Relaxed structures: IrHf2NbO8

In IrHf2NbO8, every Nb atom was replaced by V or Ta. Each began in the structure of IrHf2NbO8, and the atoms and the lattice relaxed within its symmetry.

IrHf2VO8 (Cmm2), relaxed in LDA (VASP):
{"group": "Cmm2", "cell": {"a": 6.579, "b": 6.65, "c": 6.04}, "sites": [["Hf", "2a", 0, 0, 0.2629], ["Hf", "2b", 0, 0.5, 0.0159], ["Ir", "2a", 0, 0, 0.7353], ["O", "4d", 0.191, 0.5, 0.2698], ["O", "4d", 0.1993, 0.5, 0.7253], ["O", "4e", 0, 0.1958, 0.9886], ["O", "4e", 0, 0.217, 0.4978], ["V", "2b", 0, 0.5, 0.5229]]}

IrHf2TaO8 (Cmm2), relaxed in LDA (VASP):
{"group": "Cmm2", "cell": {"a": 6.684, "b": 6.722, "c": 6.202}, "sites": [["Hf", "2a", 0, 0, 0.2518], ["Hf", "2b", 0, 0.5, 0.0021], ["Ir", "2a", 0, 0, 0.7465], ["O", "4d", 0.1921, 0.5, 0.2588], ["O", "4d", 0.1976, 0.5, 0.7384], ["O", "4e", 0, 0.197, 0.9978], ["O", "4e", 0, 0.2047, 0.4999], ["Ta", "2b", 0, 0.5, 0.5096]]}

IrHf2VO8 (Cmm2), held on the lattice of IrHf2NbO8, relaxed in r2SCAN (VASP):
{"group": "Cmm2", "cell": {"a": 6.742, "b": 6.762, "c": 6.278}, "sites": [["Hf", "2a", 0, 0, 0.2601], ["Hf", "2b", 0, 0.5, 0.0236], ["Ir", "2a", 0, 0, 0.7361], ["O", "4d", 0.1909, 0.5, 0.266], ["O", "4d", 0.1958, 0.5, 0.723], ["O", "4e", 0, 0.1953, 0.9917], ["O", "4e", 0, 0.2141, 0.4949], ["V", "2b", 0, 0.5, 0.5292]]}

IrHf2VO8 (Cmm2), held on the lattice of IrHf2NbO8, relaxed in LDA (VASP):
{"group": "Cmm2", "cell": {"a": 6.68, "b": 6.719, "c": 6.194}, "sites": [["Hf", "2a", 0, 0, 0.263], ["Hf", "2b", 0, 0.5, 0.0215], ["Ir", "2a", 0, 0, 0.7356], ["O", "4d", 0.1905, 0.5, 0.2677], ["O", "4d", 0.199, 0.5, 0.7227], ["O", "4e", 0, 0.1949, 0.9888], ["O", "4e", 0, 0.2146, 0.4969], ["V", "2b", 0, 0.5, 0.5278]]}
